Relaxed structures: InGaPAs

One point defect at a time was put into InGaPAs: In vacancy; Ga-on-In antisite. The perfect cell has 36 atoms. Its lattice was held, and the atoms relaxed.

A neutral In vacancy in InGaPAs (P3m1), 36-atom cell, relaxed in PBEsol (VASP):
{"group": "R3m", "cell": {"a": 12.168, "c": 20.229}, "sites": [["As", "9b", 0.0852, 0.1704, 0.489], ["As", "9b", 0.1063, 0.5531, 0.4923], ["As", "9b", 0.1105, 0.5553, 0.8253], ["Ga", "9b", 0.1065, 0.213, 0.2812], ["Ga", "9b", 0.1081, 0.5541, 0.6144], ["Ga", "9b", 0.1088, 0.2177, 0.6106], ["In", "3a", 0, 0, 0.1042], ["In", "3a", 0, 0, 0.7785], ["In", "18c", 0.0043, 0.3234, 0.4416], ["P", "3a", 0, 0, 0.3251], ["P", "3a", 0, 0, 0.6528], ["P", "3a", 0, 0, 0.9793], ["P", "18c", 0.0022, 0.3336, 0.3144]]}

A neutral Ga-on-In antisite in InGaPAs (P3m1), 36-atom cell, relaxed in PBEsol (VASP):
{"group": "R3m", "cell": {"a": 12.168, "c": 20.229}, "sites": [["As", "9b", 0.1058, 0.2115, 0.489], ["As", "9b", 0.1105, 0.221, 0.1605], ["As", "9b", 0.1111, 0.5556, 0.4921], ["Ga", "3a", 0, 0, 0.4421], ["Ga", "9b", 0.1104, 0.2207, 0.6114], ["Ga", "9b", 0.1104, 0.2209, 0.2823], ["Ga", "9b", 0.1111, 0.5555, 0.6133], ["In", "3a", 0, 0, 0.1074], ["In", "3a", 0, 0, 0.7737], ["In", "18c", 0.0015, 0.3341, 0.1078], ["P", "3a", 0, 0, 0.3225], ["P", "3a", 0, 0, 0.6479], ["P", "3a", 0, 0, 0.9815], ["P", "18c", 0.0001, 0.3342, 0.3147]]}
